Relaxed structures: EuPd2

The amount of Ni in EuPd2 was varied, by putting it in place of one Pd atom in cells of 24 and 6 atoms. In each cell the atoms and the lattice relaxed.

EuPd2 (Fd-3m), spin-polarized, relaxed in PBEsol (VASP):
{"group": "Fd-3m", "origin": 2, "cell": {"a": 7.663}, "sites": [["Eu", "8a", 0.125, 0.125, 0.125], ["Pd", "16d", 0, 0, 0.5]]}

Ni substituting for Pd in EuPd2 (Fd-3m), 25% Ni, spin-polarized, relaxed in PBEsol (VASP):
{"group": "R-3m", "cell": {"a": 5.421, "c": 12.636}, "sites": [["Eu", "6c", 0, 0, 0.3738], ["Ni", "3a", 0, 0, 0], ["Pd", "9d", 0, 0.5, 0.5]]}
